Relaxed structures: AuSn

The crystal structure of AuSn was changed from P4/mmm to Cmmm, CsCl type or CuPt type. The composition was held, and the atoms and the lattice relaxed within each structure's symmetry.

AuSn (P4/mmm), relaxed in rVV10 (Quantum ESPRESSO):
{"group": "P4/mmm", "cell": {"a": 3.543, "c": 3.667}, "sites": [["Au", "1a", 0, 0, 0], ["Sn", "1d", 0.5, 0.5, 0.5]]}

AuSn (P4/mmm), relaxed in WC (GPAW):
{"group": "P4/mmm", "cell": {"a": 3.454, "c": 3.577}, "sites": [["Au", "1a", 0, 0, 0], ["Sn", "1d", 0.5, 0.5, 0.5]]}

AuSn (Cmmm), relaxed in PBEsol (VASP):
{"group": "Cmmm", "cell": {"a": 4.768, "b": 4.945, "c": 3.593}, "sites": [["Au", "2a", 0, 0, 0], ["Sn", "2c", 0, 0.5, 0.5]]}

AuSn (Cmmm), relaxed in WC (GPAW):
{"group": "Cmmm", "cell": {"a": 4.793, "b": 4.954, "c": 3.596}, "sites": [["Au", "2a", 0, 0, 0], ["Sn", "2c", 0, 0.5, 0.5]]}

AuSn (Cmmm), relaxed in r2SCAN (VASP):
{"group": "Cmmm", "cell": {"a": 4.737, "b": 5.082, "c": 3.637}, "sites": [["Au", "2a", 0, 0, 0], ["Sn", "2c", 0, 0.5, 0.5]]}

AuSn (Pm-3m), relaxed in PBEsol (VASP):
{"group": "Pm-3m", "cell": {"a": 3.485}, "sites": [["Au", "1b", 0.5, 0.5, 0.5], ["Sn", "1a", 0, 0, 0]]}

AuSn (Pm-3m), relaxed in WC (GPAW):
{"group": "Pm-3m", "cell": {"a": 3.495}, "sites": [["Au", "1b", 0.5, 0.5, 0.5], ["Sn", "1a", 0, 0, 0]]}

AuSn (R-3m), unstable to distortion according to a learned potential, relaxed in PBEsol (VASP):
{"group": "R-3m", "cell": {"a": 3.791, "c": 10.767}, "sites": [["Au", "3b", 0, 0, 0.5], ["Sn", "3a", 0, 0, 0]]}

AuSn (R-3m), unstable to distortion according to a learned potential, relaxed in WC (GPAW):
{"group": "R-3m", "cell": {"a": 3.812, "c": 10.721}, "sites": [["Au", "3b", 0, 0, 0.5], ["Sn", "3a", 0, 0, 0]]}
